TiNbSi4C6 (P3m1)

TiNbSi4C6 was built from TiSi2C3 (P63mc; itself made from SiC by substitution) by making a 1 + 1 superlattice of Ti and Hf (0001) planes (on the ordered crystal's own axes), then replacing Hf by Nb.

Method
Structure relaxed by r2SCAN in the program VASP. Relaxed separately: PBEsol (GPAW) and the machine-learned potential SevenNet-0.

Computing times, on virtual CPUs of a shared Intel Xeon server
Method | k-points | One run
r2SCAN (VASP) | 12×12×2 | not given
PBEsol (GPAW) | 12×12×2 | 2.5 min on 2 CPUs
SevenNet-0 | n/a | under 1 s on 1 CPU
One run is the wall time to compute the 12-atom cell from scratch, at fixed geometry with those k-points, plus any analysis of its bands, orbitals and charges, which differs between methods.

The formation energy's elemental references include diamond-cubic C. The density of states is a broadened average over interpolated bands, and can be 20% or more from the value at the Fermi level itself.

Structure
The crystal is trigonal (P3m1). Its primitive cell in extended XYZ format, in Å:
12
Lattice="3.1499 0 0 -1.575 2.7279 0 0 0 15.9613" pbc="T T T"
C 0 0 13.852
C 0 0 5.772
C 1.575 0.909 11.364
C 0 1.819 3.275
C 0 1.819 8.876
C 1.575 0.909 0.783
Si 1.575 0.909 13.285
Si 0 1.819 5.185
Si 0 1.819 10.77
Si 1.575 0.909 2.663
Nb 0 0 7.933
Ti 0 0 15.94

Stability
At 0 K, SevenNet-0 finds no imaginary vibration in a supercell of 48 atoms.

Properties
Property | r2SCAN | PBEsol | SevenNet-0
Formation energy (eV/atom) | −0.174 | −0.045 | −0.206
Volume per atom (Å³) | 11.43 | 11.38 | 11.48
Bulk modulus (GPa) | n/a | n/a | 201
Density of states within 0.4 eV of E_F (states/eV per atom) | 0.20 | 0.21 | n/a

It has no band gap in r2SCAN, and the states at the Fermi level are mainly Nb d.